Relaxed structures: CdHgZn2Te4

One point defect at a time was put into CdHgZn2Te4: Cd vacancy; Te vacancy (next to 1 Cd, 1 Hg and 2 Zn). The perfect cell has 32 atoms. Its lattice was held, and the atoms relaxed.

A neutral Cd vacancy in CdHgZn2Te4 (Amm2), 32-atom cell, spin-polarized, relaxed in r2SCAN:
{"group": "Cmm2", "cell": {"a": 8.932, "b": 17.86, "c": 12.765}, "sites": [["Cd", "2a", 0, 0, 0.488], ["Cd", "4e", 0, 0.2486, 0.9987], ["Hg", "2a", 0, 0, 0.0018], ["Hg", "2b", 0, 0.5, 0.0015], ["Hg", "4e", 0, 0.2565, 0.506], ["Te", "4c", 0.25, 0.25, 0.3655], ["Te", "4c", 0.25, 0.25, 0.8616], ["Te", "4d", 0.2295, 0.5, 0.3744], ["Te", "4d", 0.2491, 0, 0.8637], ["Te", "4e", 0, 0.1244, 0.6331], ["Te", "4e", 0, 0.1248, 0.1381], ["Te", "4e", 0, 0.3736, 0.1359], ["Te", "4e", 0, 0.3883, 0.6269], ["Zn", "8f", 0.2431, 0.3751, 0.7444], ["Zn", "8f", 0.2497, 0.3798, 0.2559]]}

A neutral Cd vacancy in CdHgZn2Te4 (Amm2), 32-atom cell, spin-polarized, relaxed in PBEsol (doubtful):
{"group": "Cmm2", "cell": {"a": 8.862, "b": 17.708, "c": 12.631}, "sites": [["Cd", "2a", 0, 0, 0.4885], ["Cd", "4e", 0, 0.2481, 0.9987], ["Hg", "2a", 0, 0, 0.0008], ["Hg", "2b", 0, 0.5, 0.0014], ["Hg", "4e", 0, 0.2563, 0.5076], ["Te", "4c", 0.25, 0.25, 0.3662], ["Te", "4c", 0.25, 0.25, 0.8615], ["Te", "4d", 0.2261, 0.5, 0.3771], ["Te", "4d", 0.2497, 0, 0.8633], ["Te", "4e", 0, 0.1241, 0.6333], ["Te", "4e", 0, 0.1244, 0.1386], ["Te", "4e", 0, 0.3734, 0.1359], ["Te", "4e", 0, 0.3908, 0.6228], ["Zn", "8f", 0.2406, 0.375, 0.7433], ["Zn", "8f", 0.2492, 0.3799, 0.2567]]}

A neutral Cd vacancy in CdHgZn2Te4 (Amm2), 32-atom cell, spin-polarized, relaxed in r2SCAN+rVV10:
{"group": "Cmm2", "cell": {"a": 8.881, "b": 17.732, "c": 12.696}, "sites": [["Cd", "2a", 0, 0, 0.4869], ["Cd", "4e", 0, 0.2479, 0.9984], ["Hg", "2a", 0, 0, 0.0018], ["Hg", "2b", 0, 0.5, 0.0017], ["Hg", "4e", 0, 0.2566, 0.5066], ["Te", "4c", 0.25, 0.25, 0.3659], ["Te", "4c", 0.25, 0.25, 0.8608], ["Te", "4d", 0.226, 0.5, 0.3766], ["Te", "4d", 0.2491, 0, 0.8637], ["Te", "4e", 0, 0.1243, 0.6329], ["Te", "4e", 0, 0.1245, 0.1392], ["Te", "4e", 0, 0.3733, 0.1359], ["Te", "4e", 0, 0.3903, 0.6245], ["Zn", "8f", 0.242, 0.3753, 0.7435], ["Zn", "8f", 0.249, 0.38, 0.2566]]}

A neutral Te vacancy (next to 1 Cd, 1 Hg and 2 Zn) in CdHgZn2Te4 (Amm2), 32-atom cell, relaxed in r2SCAN:
31
Lattice="8.9324 0 0 -4.4662 -8.9299 0 0 0 -12.7645" pbc="T T T"
Cd -2.233 -4.474 -12.752
Hg 2.233 -0.06 -12.758
Cd 2.233 -4.556 -12.742
Te -0.006 -4.546 -10.983
Te 4.472 -4.546 -10.983
Te 4.492 -0.011 -10.985
Te 8.907 -0.011 -10.985
Zn 0.482 -2.271 -9.814
Zn 3.984 -2.271 -9.814
Zn -0.085 -6.763 -9.38
Zn 4.551 -6.763 -9.38
Te 2.233 -6.825 -8.018
Te -2.233 -6.41 -7.927
Te 2.233 -2.335 -7.91
Hg 6.699 -2.84 -7.247
Cd -2.233 -8.786 -6.448
Cd 6.699 -0.08 -6.248
Hg 2.233 -4.786 -5.895
Te -0.252 -4.521 -4.758
Te 4.719 -4.521 -4.758
Te 0.052 -0.08 -4.62
Te 4.414 -0.08 -4.62
Zn -0.025 -6.682 -3.229
Zn 4.491 -6.682 -3.229
Zn 0.042 -2.398 -3.223
Zn 4.424 -2.398 -3.223
Te 2.233 -6.73 -1.755
Te 6.699 -2.302 -1.755
Te -2.233 -6.741 -1.684
Te 2.233 -2.323 -1.694
Hg 6.699 -0.073 -0.07

A neutral Te vacancy (next to 1 Cd, 1 Hg and 2 Zn) in CdHgZn2Te4 (Amm2), 32-atom cell, relaxed in PBEsol:
31
Lattice="8.862 0 0 -4.431 -8.854 0 0 0 -12.6315" pbc="T T T"
Cd 2.215 -4.501 -12.605
Hg 2.216 -0.042 -12.626
Te 0.019 -8.841 -10.871
Te 4.412 -8.841 -10.871
Te -0.009 -4.502 -10.873
Te 4.44 -4.502 -10.873
Zn 0.475 -2.24 -9.704
Zn 3.956 -2.24 -9.704
Zn -0.077 -6.681 -9.272
Zn 4.508 -6.681 -9.272
Te 2.216 -6.82 -7.917
Te -2.216 -6.298 -7.814
Te 2.215 -2.291 -7.801
Hg 6.647 -3.031 -6.969
Cd -2.215 -8.678 -6.345
Cd 6.647 -0.267 -6.277
Hg 2.216 -4.724 -5.935
Te -0.242 -4.469 -4.725
Te 4.673 -4.469 -4.725
Te 0.024 -0.071 -4.592
Te 4.407 -0.071 -4.592
Zn -0.012 -6.627 -3.211
Zn 4.443 -6.627 -3.211
Zn 0.047 -2.354 -3.196
Zn 4.384 -2.354 -3.196
Te -2.215 -6.676 -1.69
Te 2.216 -6.659 -1.735
Te 2.216 -2.289 -1.675
Te 6.647 -2.266 -1.742
Hg 6.647 -0.059 -0.055
Cd -2.216 -4.432 -0.002

A neutral Te vacancy (next to 1 Cd, 1 Hg and 2 Zn) in CdHgZn2Te4 (Amm2), 32-atom cell, relaxed in r2SCAN+rVV10:
31
Lattice="8.8815 0 0 -4.4407 -8.8659 0 0 0 -12.6961" pbc="T T T"
Cd 2.22 -4.513 -12.661
Cd -2.22 -4.445 -12.692
Hg 2.22 -0.063 -12.674
Te -0.012 -4.504 -10.917
Te 4.453 -4.504 -10.917
Te 4.468 0 -10.912
Te 8.854 0 -10.912
Zn 0.457 -2.247 -9.724
Zn 3.984 -2.247 -9.724
Zn -0.08 -6.696 -9.321
Zn 4.52 -6.696 -9.321
Te 2.22 -6.79 -7.964
Te -2.22 -6.323 -7.868
Te 2.22 -2.312 -7.838
Hg 6.661 -2.923 -7.252
Cd -2.22 -8.701 -6.392
Cd 6.661 -0.189 -6.293
Hg 2.22 -4.758 -5.862
Te -0.267 -4.481 -4.75
Te 4.707 -4.481 -4.75
Te 0.029 -0.08 -4.611
Te 4.412 -0.08 -4.611
Zn -0.022 -6.634 -3.224
Zn 4.463 -6.634 -3.224
Zn 0.041 -2.372 -3.211
Zn 4.399 -2.372 -3.211
Te 2.22 -6.668 -1.75
Te -2.22 -6.701 -1.683
Te 2.22 -2.302 -1.688
Te 6.661 -2.275 -1.745
Hg 6.661 -0.058 -0.063
